Relaxed structures: Cr3GaO

Hydrostatic pressure was applied to Cr3GaO. The atoms and the lattice relaxed at each pressure.

Cr3GaO (Pm-3m), at 5 GPa, relaxed in PBEsol (VASP):
{"group": "Pm-3m", "cell": {"a": 3.76}, "sites": [["Cr", "3c", 0, 0.5, 0.5], ["Ga", "1a", 0, 0, 0], ["O", "1b", 0.5, 0.5, 0.5]]}

Cr3GaO (Pm-3m), at 10 GPa, relaxed in PBEsol (VASP):
{"group": "Pm-3m", "cell": {"a": 3.737}, "sites": [["Cr", "3c", 0, 0.5, 0.5], ["Ga", "1a", 0, 0, 0], ["O", "1b", 0.5, 0.5, 0.5]]}

Cr3GaO (Pm-3m), at 15 GPa, relaxed in PBEsol (VASP):
{"group": "Pm-3m", "cell": {"a": 3.716}, "sites": [["Cr", "3c", 0, 0.5, 0.5], ["Ga", "1a", 0, 0, 0], ["O", "1b", 0.5, 0.5, 0.5]]}
